Relaxed structures: Ru4Ni

Films of Ru4Ni with (001) faces were cut to different thicknesses. Each has the bulk's composition, and bare surfaces. Indices refer to the conventional cell of the ordered crystal (Immm). On the cubic axes of the simpler crystal in which Ni and Ru aren't told apart, (001) is of the type {110}. The in-plane lattice was held at the bulk's, and all atoms relaxed.

The (001) surface of Ru4Ni (Immm), 6.5 Å film, relaxed in r2SCAN:
5
Lattice="3.7053 0 0 0 2.6692 0 0 0 18.0877" pbc="T T F"
Ru 1.853 1.335 6.608
Ru 0 0 7.719
Ni 1.853 1.335 9.044
Ru 0 0 10.369
Ru 1.853 1.335 11.48

The (001) surface of Ru4Ni (Immm), 13.1 Å film, relaxed in r2SCAN:
10
Lattice="3.7053 0 0 0 2.6692 0 0 0 24.6359" pbc="T T F"
Ru 1.853 1.335 6.587
Ru 0 0 7.71
Ni 1.853 1.335 9.05
Ru 0 0 10.342
Ru 1.853 1.335 11.584
Ru 0 0 13.052
Ru 1.853 1.335 14.294
Ni 0 0 15.586
Ru 1.853 1.335 16.926
Ru 0 0 18.049

The (001) surface of Ru4Ni (Immm), 19.6 Å film, relaxed in r2SCAN:
15
Lattice="3.7053 0 0 0 2.6692 0 0 0 31.184" pbc="T T F"
Ru 1.853 1.335 6.573
Ru 0 0 7.696
Ni 1.853 1.335 9.034
Ru 0 0 10.331
Ru 1.853 1.335 11.555
Ru 0 0 13.032
Ru 1.853 1.335 14.288
Ni 0 0 15.592
Ru 1.853 1.335 16.896
Ru 0 0 18.152
Ru 1.853 1.335 19.629
Ru 0 0 20.852
Ni 1.853 1.335 22.15
Ru 0 0 23.488
Ru 1.853 1.335 24.611
